Relaxed structures: Ga7P3As4

One point defect at a time was put into Ga7P3As4: As-on-Ga antisite (site 1 of 7); Ga vacancy (site 5 of 7); As vacancy (site 2 of 4). The perfect cell has 42 atoms. Its lattice was held, and the atoms relaxed.

A neutral As-on-Ga antisite (site 1 of 7) in Ga7P3As4 (R3m), 42-atom cell, relaxed in r2SCAN:
42
Lattice="-5.9122 3.4134 0 5.9122 3.4134 0 -1.9707 -1.1378 -22.5288" pbc="T T T"
As 0.073 0.042 -21.597
As -1.971 3.327 -21.596
As 1.896 3.457 -21.596
Ga 0.009 0.005 -19.163
Ga -1.971 3.402 -19.163
Ga 1.961 3.419 -19.163
As -1.971 1.129 -18.338
As 1.978 1.142 -18.338
As -0.008 4.555 -18.338
Ga -1.971 1.131 -15.893
Ga 1.975 1.14 -15.894
Ga -0.006 4.555 -15.893
P -3.941 2.275 -15.167
P -0.001 2.276 -15.167
P 3.939 2.274 -15.151
Ga -3.94 2.275 -12.81
Ga 0.001 2.278 -12.81
Ga 3.941 2.275 -12.799
P 0.002 0.001 -12.078
P -1.97 3.412 -12.066
P 1.97 3.415 -12.066
Ga 0.001 0 -9.727
Ga -1.971 3.412 -9.711
Ga 1.969 3.414 -9.711
P -1.966 1.133 -8.979
P 1.965 1.134 -8.979
P -0.001 4.558 -8.979
Ga -1.959 1.132 -6.629
Ga 1.962 1.133 -6.63
Ga 0.001 4.564 -6.629
As -3.923 2.266 -5.798
As 0.001 2.297 -5.798
As 3.925 2.266 -5.797
Ga -3.922 2.265 -3.364
Ga 0 2.297 -3.364
Ga 3.923 2.265 -3.364
As 0 0 -2.678
As -1.97 3.413 -2.469
As 1.971 3.414 -2.469
As -0.001 0 -0.017
Ga -1.971 3.414 -0.015
Ga 1.971 3.413 -0.015

A neutral As-on-Ga antisite (site 1 of 7) in Ga7P3As4 (R3m), 42-atom cell, relaxed in PBEsol:
42
Lattice="-5.9017 3.4073 0 5.9017 3.4073 0 -1.9672 -1.1358 -22.4862" pbc="T T T"
As 0.068 0.039 -21.557
As -1.967 3.325 -21.557
As 1.896 3.449 -21.557
Ga 0.007 0.004 -19.126
Ga -1.968 3.398 -19.126
Ga 1.959 3.412 -19.126
As -1.968 1.129 -18.299
As 1.972 1.139 -18.3
As -0.006 4.546 -18.299
Ga -1.968 1.128 -15.857
Ga 1.971 1.138 -15.858
Ga -0.007 4.546 -15.857
P -3.935 2.271 -15.136
P -0.001 2.272 -15.136
P 3.932 2.27 -15.119
Ga -3.932 2.271 -12.783
Ga 0.001 2.274 -12.783
Ga 3.934 2.271 -12.771
P 0.003 0.002 -12.057
P -1.966 3.406 -12.044
P 1.966 3.409 -12.044
Ga 0.001 0 -9.711
Ga -1.968 3.406 -9.693
Ga 1.965 3.407 -9.693
P -1.963 1.131 -8.967
P 1.961 1.132 -8.967
P -0.002 4.549 -8.967
Ga -1.956 1.131 -6.622
Ga 1.959 1.131 -6.623
Ga 0.001 4.555 -6.622
As -3.917 2.263 -5.788
As 0.002 2.291 -5.788
As 3.92 2.263 -5.788
Ga -3.914 2.261 -3.36
Ga 0.001 2.294 -3.36
Ga 3.916 2.261 -3.359
As 0.001 0.001 -2.654
As -1.967 3.408 -2.467
As 1.968 3.408 -2.467
As -0.001 -0.001 -0.02
Ga -1.968 3.408 -0.019
Ga 1.967 3.407 -0.019

A neutral Ga vacancy (site 5 of 7) in Ga7P3As4 (R3m), 42-atom cell, spin-polarized, relaxed in r2SCAN:
41
Lattice="-5.9122 3.4134 0 5.9122 3.4134 0 -1.9707 -1.1378 -22.5288" pbc="T T T"
Ga -3.947 2.273 -22.523
Ga -0.005 2.273 -22.523
Ga 3.936 2.273 -22.516
As -0.003 -0.002 -21.665
As -1.976 3.408 -21.664
As 1.963 3.412 -21.664
Ga -0.002 -0.001 -19.197
Ga -1.975 3.41 -19.195
Ga 1.966 3.412 -19.195
As -1.974 1.127 -18.351
As 1.973 1.139 -18.35
As -0.011 4.554 -18.351
Ga -1.972 1.094 -15.856
Ga 2.009 1.16 -15.855
Ga -0.039 4.572 -15.856
P -3.942 2.275 -15.191
P -0.001 2.276 -15.191
P 3.94 2.275 -15.048
Ga -3.907 2.258 -12.82
Ga 0.001 2.314 -12.82
P 0.078 0.045 -12.101
P -1.966 3.425 -12.128
P 1.984 3.412 -12.128
Ga -0.014 -0.008 -9.763
Ga -1.972 3.423 -9.789
Ga 1.979 3.408 -9.789
P -1.975 1.138 -8.989
P 1.972 1.138 -8.99
P -0.002 4.547 -8.989
Ga -1.977 1.136 -6.634
Ga 1.965 1.135 -6.634
Ga -0.005 4.547 -6.634
As -3.947 2.273 -5.761
As -0.005 2.272 -5.761
As 3.937 2.273 -5.763
Ga -3.947 2.273 -3.312
Ga -0.005 2.272 -3.312
Ga 3.937 2.273 -3.313
As -1.976 3.411 -2.452
As 1.966 3.411 -2.452
As -0.005 -0.003 -2.447

A neutral Ga vacancy (site 5 of 7) in Ga7P3As4 (R3m), 42-atom cell, spin-polarized, relaxed in PBEsol (doubtful):
41
Lattice="-5.9017 3.4073 0 5.9017 3.4073 0 -1.9672 -1.1358 -22.4862" pbc="T T T"
Ga -3.935 2.272 -22.477
Ga 0 2.271 -22.477
Ga 3.934 2.271 -22.468
As 0.003 0.002 -21.604
As -1.967 3.403 -21.605
As 1.964 3.409 -21.605
Ga 0.001 0.001 -19.135
Ga -1.967 3.404 -19.135
Ga 1.964 3.409 -19.135
As -1.968 1.123 -18.277
As 1.977 1.141 -18.28
As -0.011 4.548 -18.277
Ga -1.97 1.075 -15.78
Ga 2.017 1.165 -15.782
Ga -0.054 4.571 -15.78
P -3.937 2.271 -15.136
P -0.002 2.27 -15.136
P 3.931 2.27 -14.894
Ga -3.935 2.273 -12.758
Ga 0.001 2.27 -12.758
P -0.097 -0.056 -12.152
P 2.064 3.354 -12.156
P -1.966 3.518 -12.156
Ga -0.014 -0.008 -9.806
Ga -1.966 3.427 -9.81
Ga 1.985 3.399 -9.81
P -1.966 1.141 -9.009
P 1.966 1.135 -9.009
P 0.005 4.542 -9.009
Ga -1.966 1.141 -6.656
Ga 1.964 1.134 -6.656
Ga 0.005 4.541 -6.656
As -3.934 2.273 -5.769
As 0.001 2.271 -5.769
As 3.936 2.272 -5.779
Ga -3.935 2.272 -3.321
Ga 0 2.271 -3.321
Ga 3.936 2.272 -3.328
As -0.001 0 -2.442
As -1.967 3.409 -2.449
As 1.969 3.407 -2.449

A neutral As vacancy (site 2 of 4) in Ga7P3As4 (R3m), 42-atom cell, spin-polarized, relaxed in r2SCAN:
41
Lattice="-5.9122 3.4134 0 5.9122 3.4134 0 -1.9707 -1.1378 -22.5288" pbc="T T T"
As -0.125 -0.072 -21.753
As -2.047 3.368 -21.743
As 1.893 3.37 -21.743
Ga -0.055 -0.032 -19.283
Ga -2.009 3.397 -19.276
Ga 1.938 3.389 -19.276
As -2.005 1.123 -18.411
As 1.929 1.114 -18.418
As -0.03 4.529 -18.411
Ga -1.957 1.146 -15.941
Ga 1.983 1.145 -15.94
Ga 0.014 4.559 -15.941
P -3.922 2.284 -15.172
P 0.017 2.288 -15.172
P 3.965 2.289 -15.166
Ga -3.884 2.307 -12.79
Ga 0.056 2.309 -12.79
Ga 4.006 2.313 -12.774
P 0.086 0.05 -12.003
P -1.917 3.449 -12.016
P 2.029 3.442 -12.016
Ga 0.155 0.089 -9.609
Ga 2.082 3.433 -9.632
Ga -1.898 3.5 -9.632
P -1.862 1.183 -8.929
P 0.093 4.622 -8.929
P 2.132 1.231 -8.695
Ga -1.812 1.048 -6.581
Ga 0.001 4.733 -6.581
Ga 2.367 1.366 -6.173
As -3.82 2.276 -5.73
As 0.062 2.381 -5.73
Ga 3.656 2.111 -3.667
Ga -4.076 2.169 -3.313
Ga -0.16 2.212 -3.313
As 5.673 3.276 -2.665
As 1.845 3.303 -2.499
As -2.129 3.36 -2.499
Ga 5.776 3.335 -0.157
Ga 1.9 3.344 -0.046
Ga -2.066 3.388 -0.046

A neutral As vacancy (site 2 of 4) in Ga7P3As4 (R3m), 42-atom cell, spin-polarized, relaxed in PBEsol:
41
Lattice="-5.9017 3.4073 0 5.9017 3.4073 0 -1.9672 -1.1358 -22.4862" pbc="T T T"
As -0.116 -0.067 -21.718
As -2.026 3.367 -21.711
As 1.903 3.376 -21.711
Ga -0.049 -0.028 -19.249
Ga -1.996 3.395 -19.243
Ga 1.942 3.388 -19.243
As -1.996 1.124 -18.371
As 1.932 1.115 -18.383
As -0.024 4.524 -18.371
Ga -1.954 1.143 -15.901
Ga 1.979 1.143 -15.903
Ga 0.012 4.551 -15.901
P -3.917 2.279 -15.137
P 0.015 2.283 -15.137
P 3.955 2.283 -15.127
Ga -3.885 2.298 -12.757
Ga 0.047 2.301 -12.757
Ga 3.99 2.303 -12.737
P 0.076 0.044 -11.975
P -1.922 3.435 -11.982
P 2.013 3.433 -11.982
Ga 0.136 0.078 -9.586
Ga 2.063 3.423 -9.597
Ga -1.906 3.483 -9.597
P -1.872 1.168 -8.892
P 0.075 4.61 -8.892
P 2.11 1.218 -8.676
Ga -1.803 0.968 -6.537
Ga -0.063 4.769 -6.537
Ga 2.346 1.354 -6.182
As -3.813 2.259 -5.733
As 0.05 2.383 -5.733
Ga 3.679 2.124 -3.722
Ga -4.054 2.176 -3.318
Ga -0.142 2.215 -3.318
As -0.228 -0.132 -2.671
As 1.873 3.301 -2.517
As -2.107 3.379 -2.517
Ga 5.776 3.335 -0.169
Ga 1.917 3.342 -0.062
Ga -2.049 3.397 -0.062
